Relaxed structures: Ba4Zr3S10

A uniaxial stress strained Ba4Zr3S10 along [110]. Positive strain is tensile. The atoms and the rest of the lattice relaxed, so that the only stress is the imposed one.

Ba4Zr3S10 (I4/mmm), unstable to distortion according to a learned potential, relaxed in HSE06:
{"group": "I4/mmm", "cell": {"a": 5.01, "c": 35.602}, "sites": [["Ba", "4e", 0, 0, 0.3004], ["Ba", "4e", 0, 0, 0.4327], ["S", "4c", 0, 0.5, 0], ["S", "4e", 0, 0, 0.0704], ["S", "4e", 0, 0, 0.2129], ["S", "8g", 0, 0.5, 0.1393], ["Zr", "2a", 0, 0, 0], ["Zr", "4e", 0, 0, 0.1432]]}

Ba4Zr3S10 (I4/mmm), unstable to distortion according to a learned potential, relaxed in PBEsol:
{"group": "I4/mmm", "cell": {"a": 4.967, "c": 35.236}, "sites": [["Ba", "4e", 0, 0, 0.3008], ["Ba", "4e", 0, 0, 0.4328], ["S", "4c", 0, 0.5, 0], ["S", "4e", 0, 0, 0.0707], ["S", "4e", 0, 0, 0.2138], ["S", "8g", 0, 0.5, 0.139], ["Zr", "2a", 0, 0, 0], ["Zr", "4e", 0, 0, 0.1435]]}

Ba4Zr3S10 (I4/mmm), unstable to distortion according to a learned potential, relaxed in r2SCAN+SOC:
{"group": "I4/mmm", "cell": {"a": 5.023, "c": 35.742}, "sites": [["Ba", "4e", 0, 0, 0.3002], ["Ba", "4e", 0, 0, 0.4325], ["S", "4c", 0, 0.5, 0], ["S", "4e", 0, 0, 0.0704], ["S", "4e", 0, 0, 0.213], ["S", "8g", 0, 0.5, 0.1392], ["Zr", "2a", 0, 0, 0], ["Zr", "4e", 0, 0, 0.143]]}

Ba4Zr3S10 (I4/mmm), unstable to distortion according to a learned potential, relaxed in PBE0:
{"group": "I4/mmm", "cell": {"a": 5.006, "c": 35.622}, "sites": [["Ba", "4e", 0, 0, 0.3002], ["Ba", "4e", 0, 0, 0.4325], ["S", "4c", 0, 0.5, 0], ["S", "4e", 0, 0, 0.0704], ["S", "4e", 0, 0, 0.2129], ["S", "8g", 0, 0.5, 0.1394], ["Zr", "2a", 0, 0, 0], ["Zr", "4e", 0, 0, 0.1431]]}

Ba4Zr3S10 (I4/mmm), -3% uniaxial strain along [110], relaxed in HSE06:
{"group": "Fmmm", "cell": {"a": 6.872, "b": 7.179, "c": 35.78}, "sites": [["Ba", "8i", 0, 0, 0.2999], ["Ba", "8i", 0, 0, 0.4326], ["S", "8e", 0.25, 0.25, 0], ["S", "8i", 0, 0, 0.0704], ["S", "8i", 0, 0, 0.2128], ["S", "16j", 0.25, 0.25, 0.1392], ["Zr", "4a", 0, 0, 0], ["Zr", "8i", 0, 0, 0.1431]]}

Ba4Zr3S10 (I4/mmm), -3% uniaxial strain along [110], relaxed in PBEsol:
{"group": "Fmmm", "cell": {"a": 6.814, "b": 7.129, "c": 35.387}, "sites": [["Ba", "8i", 0, 0, 0.3004], ["Ba", "8i", 0, 0, 0.4327], ["S", "8e", 0.25, 0.25, 0], ["S", "8i", 0, 0, 0.0706], ["S", "8i", 0, 0, 0.2136], ["S", "16j", 0.25, 0.25, 0.1389], ["Zr", "4a", 0, 0, 0], ["Zr", "8i", 0, 0, 0.1435]]}

Ba4Zr3S10 (I4/mmm), -3% uniaxial strain along [110], relaxed in r2SCAN:
{"group": "Fmmm", "cell": {"a": 6.89, "b": 7.196, "c": 35.921}, "sites": [["Ba", "8i", 0, 0, 0.2998], ["Ba", "8i", 0, 0, 0.4324], ["S", "8e", 0.25, 0.25, 0], ["S", "8i", 0, 0, 0.0704], ["S", "8i", 0, 0, 0.2129], ["S", "16j", 0.25, 0.25, 0.1392], ["Zr", "4a", 0, 0, 0], ["Zr", "8i", 0, 0, 0.143]]}

Ba4Zr3S10 (I4/mmm), -3% uniaxial strain along [110], relaxed in r2SCAN+SOC:
{"group": "Fmmm", "cell": {"a": 6.89, "b": 7.197, "c": 35.92}, "sites": [["Ba", "8i", 0, 0, 0.2998], ["Ba", "8i", 0, 0, 0.4324], ["S", "8e", 0.25, 0.25, 0], ["S", "8i", 0, 0, 0.0704], ["S", "8i", 0, 0, 0.2129], ["S", "16j", 0.25, 0.25, 0.1392], ["Zr", "4a", 0, 0, 0], ["Zr", "8i", 0, 0, 0.143]]}

Ba4Zr3S10 (I4/mmm), -3% uniaxial strain along [110], relaxed in PBE0:
{"group": "Fmmm", "cell": {"a": 6.867, "b": 7.174, "c": 35.8}, "sites": [["Ba", "8i", 0, 0, 0.2998], ["Ba", "8i", 0, 0, 0.4324], ["S", "8e", 0.25, 0.25, 0], ["S", "8i", 0, 0, 0.0704], ["S", "8i", 0, 0, 0.2127], ["S", "16j", 0.25, 0.25, 0.1393], ["Zr", "4a", 0, 0, 0], ["Zr", "8i", 0, 0, 0.143]]}

Ba4Zr3S10 (I4/mmm), -1.5% uniaxial strain along [110], relaxed in HSE06:
{"group": "Fmmm", "cell": {"a": 6.978, "b": 7.131, "c": 35.69}, "sites": [["Ba", "8i", 0, 0, 0.3002], ["Ba", "8i", 0, 0, 0.4326], ["S", "8e", 0.25, 0.25, 0], ["S", "8i", 0, 0, 0.0704], ["S", "8i", 0, 0, 0.2129], ["S", "16j", 0.25, 0.25, 0.1393], ["Zr", "4a", 0, 0, 0], ["Zr", "8i", 0, 0, 0.1431]]}

Ba4Zr3S10 (I4/mmm), -1.5% uniaxial strain along [110], relaxed in PBEsol:
{"group": "Fmmm", "cell": {"a": 6.919, "b": 7.076, "c": 35.311}, "sites": [["Ba", "8i", 0, 0, 0.3006], ["Ba", "8i", 0, 0, 0.4328], ["S", "8e", 0.25, 0.25, 0], ["S", "8i", 0, 0, 0.0706], ["S", "8i", 0, 0, 0.2137], ["S", "16j", 0.25, 0.25, 0.139], ["Zr", "4a", 0, 0, 0], ["Zr", "8i", 0, 0, 0.1435]]}

Ba4Zr3S10 (I4/mmm), -1.5% uniaxial strain along [110], relaxed in r2SCAN:
{"group": "Fmmm", "cell": {"a": 6.997, "b": 7.148, "c": 35.832}, "sites": [["Ba", "8i", 0, 0, 0.3], ["Ba", "8i", 0, 0, 0.4324], ["S", "8e", 0.25, 0.25, 0], ["S", "8i", 0, 0, 0.0704], ["S", "8i", 0, 0, 0.2129], ["S", "16j", 0.25, 0.25, 0.1392], ["Zr", "4a", 0, 0, 0], ["Zr", "8i", 0, 0, 0.143]]}

Ba4Zr3S10 (I4/mmm), -1.5% uniaxial strain along [110], relaxed in r2SCAN+SOC:
{"group": "Fmmm", "cell": {"a": 6.997, "b": 7.149, "c": 35.831}, "sites": [["Ba", "8i", 0, 0, 0.3], ["Ba", "8i", 0, 0, 0.4324], ["S", "8e", 0.25, 0.25, 0], ["S", "8i", 0, 0, 0.0704], ["S", "8i", 0, 0, 0.2129], ["S", "16j", 0.25, 0.25, 0.1392], ["Zr", "4a", 0, 0, 0], ["Zr", "8i", 0, 0, 0.143]]}

Ba4Zr3S10 (I4/mmm), -1.5% uniaxial strain along [110], relaxed in PBE0:
{"group": "Fmmm", "cell": {"a": 6.973, "b": 7.126, "c": 35.71}, "sites": [["Ba", "8i", 0, 0, 0.3], ["Ba", "8i", 0, 0, 0.4324], ["S", "8e", 0.25, 0.25, 0], ["S", "8i", 0, 0, 0.0704], ["S", "8i", 0, 0, 0.2128], ["S", "16j", 0.25, 0.25, 0.1394], ["Zr", "4a", 0, 0, 0], ["Zr", "8i", 0, 0, 0.143]]}

Ba4Zr3S10 (I4/mmm), +1.5% uniaxial strain along [110], relaxed in HSE06:
{"group": "Fmmm", "cell": {"a": 7.041, "b": 7.191, "c": 35.515}, "sites": [["Ba", "8i", 0, 0, 0.3006], ["Ba", "8i", 0, 0, 0.4327], ["S", "8e", 0.25, 0.25, 0], ["S", "8i", 0, 0, 0.0705], ["S", "8i", 0, 0, 0.213], ["S", "16j", 0.25, 0.25, 0.1393], ["Zr", "4a", 0, 0, 0], ["Zr", "8i", 0, 0, 0.1432]]}

Ba4Zr3S10 (I4/mmm), +1.5% uniaxial strain along [110], relaxed in PBEsol:
{"group": "Fmmm", "cell": {"a": 6.977, "b": 7.13, "c": 35.162}, "sites": [["Ba", "8i", 0, 0, 0.301], ["Ba", "8i", 0, 0, 0.4328], ["S", "8e", 0.25, 0.25, 0], ["S", "8i", 0, 0, 0.0707], ["S", "8i", 0, 0, 0.2138], ["S", "16j", 0.25, 0.25, 0.1391], ["Zr", "4a", 0, 0, 0], ["Zr", "8i", 0, 0, 0.1435]]}

Ba4Zr3S10 (I4/mmm), +1.5% uniaxial strain along [110], relaxed in r2SCAN:
{"group": "Fmmm", "cell": {"a": 7.06, "b": 7.21, "c": 35.655}, "sites": [["Ba", "8i", 0, 0, 0.3004], ["Ba", "8i", 0, 0, 0.4325], ["S", "8e", 0.25, 0.25, 0], ["S", "8i", 0, 0, 0.0705], ["S", "8i", 0, 0, 0.2131], ["S", "16j", 0.25, 0.25, 0.1392], ["Zr", "4a", 0, 0, 0], ["Zr", "8i", 0, 0, 0.143]]}

Ba4Zr3S10 (I4/mmm), +1.5% uniaxial strain along [110], relaxed in r2SCAN+SOC:
{"group": "Fmmm", "cell": {"a": 7.06, "b": 7.21, "c": 35.654}, "sites": [["Ba", "8i", 0, 0, 0.3004], ["Ba", "8i", 0, 0, 0.4325], ["S", "8e", 0.25, 0.25, 0], ["S", "8i", 0, 0, 0.0705], ["S", "8i", 0, 0, 0.2131], ["S", "16j", 0.25, 0.25, 0.1393], ["Zr", "4a", 0, 0, 0], ["Zr", "8i", 0, 0, 0.143]]}

Ba4Zr3S10 (I4/mmm), +1.5% uniaxial strain along [110], relaxed in PBE0:
{"group": "Fmmm", "cell": {"a": 7.036, "b": 7.186, "c": 35.535}, "sites": [["Ba", "8i", 0, 0, 0.3004], ["Ba", "8i", 0, 0, 0.4326], ["S", "8e", 0.25, 0.25, 0], ["S", "8i", 0, 0, 0.0705], ["S", "8i", 0, 0, 0.213], ["S", "16j", 0.25, 0.25, 0.1394], ["Zr", "4a", 0, 0, 0], ["Zr", "8i", 0, 0, 0.1431]]}

Ba4Zr3S10 (I4/mmm), +3% uniaxial strain along [110], relaxed in HSE06:
{"group": "Fmmm", "cell": {"a": 7.001, "b": 7.297, "c": 35.428}, "sites": [["Ba", "8i", 0, 0, 0.3008], ["Ba", "8i", 0, 0, 0.4327], ["S", "8e", 0.25, 0.25, 0], ["S", "8i", 0, 0, 0.0705], ["S", "8i", 0, 0, 0.2131], ["S", "16j", 0.25, 0.25, 0.1393], ["Zr", "4a", 0, 0, 0], ["Zr", "8i", 0, 0, 0.1432]]}

Ba4Zr3S10 (I4/mmm), +3% uniaxial strain along [110], relaxed in PBEsol:
{"group": "Fmmm", "cell": {"a": 6.931, "b": 7.236, "c": 35.089}, "sites": [["Ba", "8i", 0, 0, 0.3011], ["Ba", "8i", 0, 0, 0.4328], ["S", "8e", 0.25, 0.25, 0], ["S", "8i", 0, 0, 0.0707], ["S", "8i", 0, 0, 0.2139], ["S", "16j", 0.25, 0.25, 0.1391], ["Zr", "4a", 0, 0, 0], ["Zr", "8i", 0, 0, 0.1435]]}

Ba4Zr3S10 (I4/mmm), +3% uniaxial strain along [110], relaxed in r2SCAN:
{"group": "Fmmm", "cell": {"a": 7.02, "b": 7.316, "c": 35.567}, "sites": [["Ba", "8i", 0, 0, 0.3006], ["Ba", "8i", 0, 0, 0.4325], ["S", "8e", 0.25, 0.25, 0], ["S", "8i", 0, 0, 0.0705], ["S", "8i", 0, 0, 0.2131], ["S", "16j", 0.25, 0.25, 0.1393], ["Zr", "4a", 0, 0, 0], ["Zr", "8i", 0, 0, 0.1431]]}

Ba4Zr3S10 (I4/mmm), +3% uniaxial strain along [110], relaxed in r2SCAN+SOC:
{"group": "Fmmm", "cell": {"a": 7.02, "b": 7.316, "c": 35.567}, "sites": [["Ba", "8i", 0, 0, 0.3006], ["Ba", "8i", 0, 0, 0.4325], ["S", "8e", 0.25, 0.25, 0], ["S", "8i", 0, 0, 0.0705], ["S", "8i", 0, 0, 0.2131], ["S", "16j", 0.25, 0.25, 0.1393], ["Zr", "4a", 0, 0, 0], ["Zr", "8i", 0, 0, 0.1431]]}

Ba4Zr3S10 (I4/mmm), +3% uniaxial strain along [110], relaxed in PBE0:
{"group": "Fmmm", "cell": {"a": 6.996, "b": 7.292, "c": 35.448}, "sites": [["Ba", "8i", 0, 0, 0.3006], ["Ba", "8i", 0, 0, 0.4326], ["S", "8e", 0.25, 0.25, 0], ["S", "8i", 0, 0, 0.0705], ["S", "8i", 0, 0, 0.213], ["S", "16j", 0.25, 0.25, 0.1394], ["Zr", "4a", 0, 0, 0], ["Zr", "8i", 0, 0, 0.1431]]}

Ba4Zr3S10 (I4/mmm), +3% uniaxial strain along [110], other dimensions held, relaxed in HSE06:
{"group": "Fmmm", "cell": {"a": 7.085, "b": 7.297, "c": 35.603}, "sites": [["Ba", "8i", 0, 0, 0.301], ["Ba", "8i", 0, 0, 0.4329], ["S", "8e", 0.25, 0.25, 0], ["S", "8i", 0, 0, 0.0704], ["S", "8i", 0, 0, 0.2127], ["S", "16j", 0.25, 0.25, 0.1394], ["Zr", "4a", 0, 0, 0], ["Zr", "8i", 0, 0, 0.1431]]}

Ba4Zr3S10 (I4/mmm), +3% uniaxial strain along [110], other dimensions held, relaxed in PBEsol:
{"group": "Fmmm", "cell": {"a": 7.025, "b": 7.236, "c": 35.236}, "sites": [["Ba", "8i", 0, 0, 0.3013], ["Ba", "8i", 0, 0, 0.433], ["S", "8e", 0.25, 0.25, 0], ["S", "8i", 0, 0, 0.0706], ["S", "8i", 0, 0, 0.2136], ["S", "16j", 0.25, 0.25, 0.1392], ["Zr", "4a", 0, 0, 0], ["Zr", "8i", 0, 0, 0.1434]]}

Ba4Zr3S10 (I4/mmm), +3% uniaxial strain along [110], other dimensions held, relaxed in r2SCAN:
{"group": "Fmmm", "cell": {"a": 7.103, "b": 7.316, "c": 35.743}, "sites": [["Ba", "8i", 0, 0, 0.3007], ["Ba", "8i", 0, 0, 0.4327], ["S", "8e", 0.25, 0.25, 0], ["S", "8i", 0, 0, 0.0704], ["S", "8i", 0, 0, 0.2128], ["S", "16j", 0.25, 0.25, 0.1393], ["Zr", "4a", 0, 0, 0], ["Zr", "8i", 0, 0, 0.1429]]}

Ba4Zr3S10 (I4/mmm), +3% uniaxial strain along [110], other dimensions held, relaxed in r2SCAN+SOC:
{"group": "Fmmm", "cell": {"a": 7.103, "b": 7.316, "c": 35.742}, "sites": [["Ba", "8i", 0, 0, 0.3007], ["Ba", "8i", 0, 0, 0.4327], ["S", "8e", 0.25, 0.25, 0], ["S", "8i", 0, 0, 0.0704], ["S", "8i", 0, 0, 0.2128], ["S", "16j", 0.25, 0.25, 0.1393], ["Zr", "4a", 0, 0, 0], ["Zr", "8i", 0, 0, 0.1429]]}

Ba4Zr3S10 (I4/mmm), +3% uniaxial strain along [110], other dimensions held, relaxed in PBE0:
{"group": "Fmmm", "cell": {"a": 7.08, "b": 7.292, "c": 35.622}, "sites": [["Ba", "8i", 0, 0, 0.3008], ["Ba", "8i", 0, 0, 0.4328], ["S", "8e", 0.25, 0.25, 0], ["S", "8i", 0, 0, 0.0704], ["S", "8i", 0, 0, 0.2126], ["S", "16j", 0.25, 0.25, 0.1395], ["Zr", "4a", 0, 0, 0], ["Zr", "8i", 0, 0, 0.143]]}
